Relaxed structures: NiSi

Biaxial strain was applied to NiSi in the (001) plane. Positive strain is tensile. The atoms and the rest of the lattice relaxed, so that the only stress is the imposed one.

NiSi (Pnma), -0.8% biaxial strain in the (001) plane, relaxed in PBEsol (GPAW):
{"group": "Pnma", "cell": {"a": 5.048, "b": 3.352, "c": 5.564}, "sites": [["Ni", "4c", 0.0096, 0.25, 0.8122], ["Si", "4c", 0.1789, 0.25, 0.4137]]}

NiSi (Pnma), +0.8% biaxial strain in the (001) plane, relaxed in PBEsol (GPAW):
{"group": "Pnma", "cell": {"a": 5.13, "b": 3.406, "c": 5.471}, "sites": [["Ni", "4c", 0.0097, 0.25, 0.8133], ["Si", "4c", 0.1788, 0.25, 0.4103]]}

NiSi (Pnma), +1.6% biaxial strain in the (001) plane, relaxed in PBEsol (GPAW):
{"group": "Pnma", "cell": {"a": 5.171, "b": 3.433, "c": 5.423}, "sites": [["Ni", "4c", 0.0096, 0.25, 0.8139], ["Si", "4c", 0.1788, 0.25, 0.4085]]}

NiSi (Pnma), +1.6% biaxial strain in the (001) plane, other dimensions held, relaxed in PBEsol (GPAW):
{"group": "Pnma", "cell": {"a": 5.171, "b": 3.433, "c": 5.518}, "sites": [["Ni", "4c", 0.0086, 0.25, 0.8122], ["Si", "4c", 0.18, 0.25, 0.4109]]}
